Relaxed structures: ZrGeSi2O8

The Si and Ge atoms of ZrGeSi2O8 were arranged in different patterns on the sites that they share. All patterns used one cell of 24 atoms with 6 of these sites, and the atoms and the lattice relaxed.

ZrGeSi2O8 (C2), C2 order with 100% unlike pairs, relaxed in PBEsol (VASP):
{"group": "C2", "cell": {"a": 7.461, "b": 7.43, "c": 7.422, "beta": 90.92}, "sites": [["Ge", "2b", 0, 0.1944, 0.5], ["O", "4c", 0.0612, 0.6682, 0.2151], ["O", "4c", 0.0703, 0.3249, 0.3196], ["O", "4c", 0.1747, 0.0512, 0.5643], ["O", "4c", 0.1975, 0.9545, 0.9146], ["Si", "4c", 0.1914, 0.5005, 0.2672], ["Zr", "2a", 0, 0.807, 0]]}

ZrGeSi2O8 (C2), C2 order with 50% unlike pairs, relaxed in PBEsol (VASP):
{"group": "C2", "cell": {"a": 16.607, "b": 7.408, "c": 7.433, "beta": 116.25}, "sites": [["Ge", "4c", 0.1339, 0.4993, 0.9392], ["O", "4c", 0.0325, 0.4423, 0.7357], ["O", "4c", 0.0422, 0.9625, 0.2467], ["O", "4c", 0.1077, 0.682, 0.0498], ["O", "4c", 0.1119, 0.1567, 0.5703], ["O", "4c", 0.1679, 0.8185, 0.5839], ["O", "4c", 0.1684, 0.3167, 0.1038], ["O", "4c", 0.2137, 0.0677, 0.3874], ["O", "4c", 0.2156, 0.5553, 0.8617], ["Si", "4c", 0.1357, 0.0009, 0.4479], ["Si", "4c", 0.2495, 0.6934, 0.7391], ["Zr", "2a", 0, 0.8197, 0], ["Zr", "2b", 0, 0.2895, 0.5]]}
